Relaxed structures: C8H12S4

Hydrostatic pressure was applied to C8H12S4. The atoms and the lattice relaxed at each pressure.

C8H12S4 (P-1), relaxed in HSE06+D3 (VASP):
{"group": "P-1", "cell": {"a": 6.636, "b": 6.786, "c": 6.956, "alpha": 95.69, "beta": 116.36, "gamma": 96.7}, "sites": [["C", "2i", 0.0708, 0.7007, 0.973], ["C", "2i", 0.1614, 0.6913, 0.3598], ["C", "2i", 0.1775, 0.3908, 0.1223], ["C", "2i", 0.2223, 0.624, 0.1774], ["H", "2i", 0.0153, 0.3695, 0.6818], ["H", "2i", 0.189, 0.8551, 0.3953], ["H", "2i", 0.2416, 0.3496, 0.0063], ["H", "2i", 0.2713, 0.6369, 0.5068], ["H", "2i", 0.2745, 0.3303, 0.269], ["H", "2i", 0.4941, 0.8434, 0.1362], ["S", "2i", 0.1562, 0.8639, 0.8595], ["S", "2i", 0.4736, 0.2878, 0.7226]]}

C8H12S4 (P-1), relaxed in rVV10 (our DFT code):
{"group": "P-1", "cell": {"a": 6.545, "b": 6.649, "c": 6.834, "alpha": 96.03, "beta": 116.31, "gamma": 95.89}, "sites": [["C", "2i", 0.0687, 0.7056, 0.9719], ["C", "2i", 0.1648, 0.6943, 0.3698], ["C", "2i", 0.1834, 0.3864, 0.1233], ["C", "2i", 0.2255, 0.6269, 0.1805], ["H", "2i", 0.0151, 0.3668, 0.6731], ["H", "2i", 0.1926, 0.8622, 0.4087], ["H", "2i", 0.2484, 0.3451, 0.0033], ["H", "2i", 0.2771, 0.6356, 0.5186], ["H", "2i", 0.2844, 0.3247, 0.2737], ["H", "2i", 0.4994, 0.8507, 0.1328], ["S", "2i", 0.1538, 0.8714, 0.8509], ["S", "2i", 0.4618, 0.281, 0.7168]]}

C8H12S4 (P-1), relaxed in r2SCAN+D3(BJ) (our DFT code):
{"group": "P-1", "cell": {"a": 6.572, "b": 6.606, "c": 6.899, "alpha": 96.27, "beta": 116.2, "gamma": 95.84}, "sites": [["C", "2i", 0.0709, 0.7047, 0.9735], ["C", "2i", 0.1635, 0.6918, 0.3645], ["C", "2i", 0.1791, 0.3841, 0.119], ["C", "2i", 0.2242, 0.6248, 0.1783], ["H", "2i", 0.0138, 0.3705, 0.6774], ["H", "2i", 0.1904, 0.8596, 0.4034], ["H", "2i", 0.2413, 0.3426, 0.9993], ["H", "2i", 0.2752, 0.6334, 0.5102], ["H", "2i", 0.2787, 0.3215, 0.2657], ["H", "2i", 0.4917, 0.836, 0.1208], ["S", "2i", 0.1584, 0.8657, 0.8533], ["S", "2i", 0.4685, 0.2844, 0.7213]]}

C8H12S4 (P-1), at 1.5 GPa, relaxed in HSE06+D3 (VASP):
{"group": "P-1", "cell": {"a": 6.363, "b": 6.391, "c": 6.84, "alpha": 97.76, "beta": 117.0, "gamma": 93.89}, "sites": [["C", "2i", 0.0716, 0.7067, 0.9738], ["C", "2i", 0.1664, 0.7016, 0.3698], ["C", "2i", 0.1868, 0.3797, 0.1225], ["C", "2i", 0.2308, 0.6271, 0.1839], ["H", "2i", 0.0169, 0.3595, 0.675], ["H", "2i", 0.1929, 0.8752, 0.4097], ["H", "2i", 0.2513, 0.3334, 0.002], ["H", "2i", 0.2816, 0.6419, 0.519], ["H", "2i", 0.2899, 0.314, 0.2709], ["H", "2i", 0.494, 0.1578, 0.8652], ["S", "2i", 0.1613, 0.8609, 0.8508], ["S", "2i", 0.4547, 0.2837, 0.711]]}

C8H12S4 (P-1), at 1.5 GPa, relaxed in rVV10 (our DFT code):
{"group": "P-1", "cell": {"a": 6.309, "b": 6.363, "c": 6.816, "alpha": 117.17, "beta": 98.22, "gamma": 93.0}, "sites": [["C", "2i", 0.2891, 0.9304, 0.0253], ["C", "2i", 0.2969, 0.8291, 0.6228], ["C", "2i", 0.3715, 0.7676, 0.8141], ["C", "2i", 0.3748, 0.1898, 0.1212], ["H", "2i", 0.12, 0.8011, 0.579], ["H", "2i", 0.1558, 0.4932, 0.8687], ["H", "2i", 0.3074, 0.2962, 0.2707], ["H", "2i", 0.3294, 0.2541, 0.9981], ["H", "2i", 0.3566, 0.0136, 0.668], ["H", "2i", 0.3613, 0.7125, 0.4741], ["S", "2i", 0.1351, 0.8417, 0.1542], ["S", "2i", 0.2812, 0.4477, 0.7076]]}

C8H12S4 (P-1), at 1.5 GPa, relaxed in r2SCAN+D3(BJ) (our DFT code):
{"group": "P-1", "cell": {"a": 6.281, "b": 6.352, "c": 6.814, "alpha": 116.97, "beta": 98.12, "gamma": 93.22}, "sites": [["C", "2i", 0.2897, 0.9298, 0.0246], ["C", "2i", 0.3006, 0.8315, 0.6257], ["C", "2i", 0.3726, 0.7689, 0.8152], ["C", "2i", 0.3744, 0.1879, 0.1185], ["H", "2i", 0.1244, 0.8049, 0.5819], ["H", "2i", 0.1632, 0.5015, 0.8774], ["H", "2i", 0.3063, 0.2936, 0.2659], ["H", "2i", 0.3305, 0.2503, 0.995], ["H", "2i", 0.3623, 0.0143, 0.6704], ["H", "2i", 0.3648, 0.7149, 0.479], ["S", "2i", 0.1376, 0.8396, 0.1526], ["S", "2i", 0.2811, 0.4531, 0.7111]]}

C8H12S4 (P-1), at 3 GPa, relaxed in HSE06+D3 (VASP):
{"group": "P-1", "cell": {"a": 6.136, "b": 6.243, "c": 6.757, "alpha": 63.03, "beta": 79.6, "gamma": 87.7}, "sites": [["C", "2i", 0.2898, 0.0998, 0.9719], ["C", "2i", 0.2932, 0.7998, 0.3731], ["C", "2i", 0.3709, 0.9308, 0.8771], ["C", "2i", 0.3721, 0.0505, 0.1859], ["H", "2i", 0.1131, 0.7861, 0.4166], ["H", "2i", 0.1615, 0.3819, 0.1281], ["H", "2i", 0.3001, 0.972, 0.728], ["H", "2i", 0.3217, 0.7451, 0.0002], ["H", "2i", 0.351, 0.6586, 0.3267], ["H", "2i", 0.3604, 0.7673, 0.5223], ["S", "2i", 0.1456, 0.323, 0.8394], ["S", "2i", 0.2836, 0.2642, 0.2918]]}

C8H12S4 (P-1), at 3 GPa, relaxed in rVV10 (our DFT code):
{"group": "P-1", "cell": {"a": 6.096, "b": 6.246, "c": 6.759, "alpha": 63.32, "beta": 79.89, "gamma": 88.93}, "sites": [["C", "2i", 0.2878, 0.0981, 0.9724], ["C", "2i", 0.2895, 0.7975, 0.3766], ["C", "2i", 0.3667, 0.9288, 0.8767], ["C", "2i", 0.3711, 0.05, 0.1872], ["H", "2i", 0.107, 0.7814, 0.4212], ["H", "2i", 0.1622, 0.384, 0.1281], ["H", "2i", 0.2964, 0.9698, 0.7261], ["H", "2i", 0.3155, 0.7416, 0.9997], ["H", "2i", 0.3467, 0.6562, 0.3295], ["H", "2i", 0.3582, 0.767, 0.5258], ["S", "2i", 0.147, 0.3263, 0.836], ["S", "2i", 0.284, 0.2668, 0.2958]]}

C8H12S4 (P-1), at 3 GPa, relaxed in r2SCAN+D3(BJ) (our DFT code):
{"group": "P-1", "cell": {"a": 6.065, "b": 6.225, "c": 6.743, "alpha": 63.23, "beta": 79.93, "gamma": 88.6}, "sites": [["C", "2i", 0.2877, 0.097, 0.9727], ["C", "2i", 0.2941, 0.7974, 0.3752], ["C", "2i", 0.3669, 0.927, 0.8789], ["C", "2i", 0.3715, 0.0497, 0.1866], ["H", "2i", 0.1123, 0.7796, 0.4209], ["H", "2i", 0.1665, 0.3836, 0.1186], ["H", "2i", 0.2956, 0.9659, 0.7298], ["H", "2i", 0.3186, 0.7407, 0.0031], ["H", "2i", 0.3532, 0.657, 0.3285], ["H", "2i", 0.3638, 0.7688, 0.5227], ["S", "2i", 0.1473, 0.3252, 0.8365], ["S", "2i", 0.2813, 0.2653, 0.2925]]}

C8H12S4 (P-1), at 4.5 GPa, relaxed in HSE06+D3 (VASP):
{"group": "P-1", "cell": {"a": 5.991, "b": 6.137, "c": 6.678, "alpha": 63.4, "beta": 80.03, "gamma": 88.97}, "sites": [["C", "2i", 0.2868, 0.0977, 0.9729], ["C", "2i", 0.292, 0.7942, 0.377], ["C", "2i", 0.366, 0.926, 0.8776], ["C", "2i", 0.3713, 0.0492, 0.1886], ["H", "2i", 0.108, 0.7756, 0.4224], ["H", "2i", 0.1579, 0.3812, 0.1292], ["H", "2i", 0.2918, 0.965, 0.7285], ["H", "2i", 0.3167, 0.7372, 0.0023], ["H", "2i", 0.352, 0.6521, 0.3298], ["H", "2i", 0.3618, 0.7646, 0.5265], ["S", "2i", 0.1463, 0.3259, 0.8374], ["S", "2i", 0.2812, 0.2646, 0.2958]]}
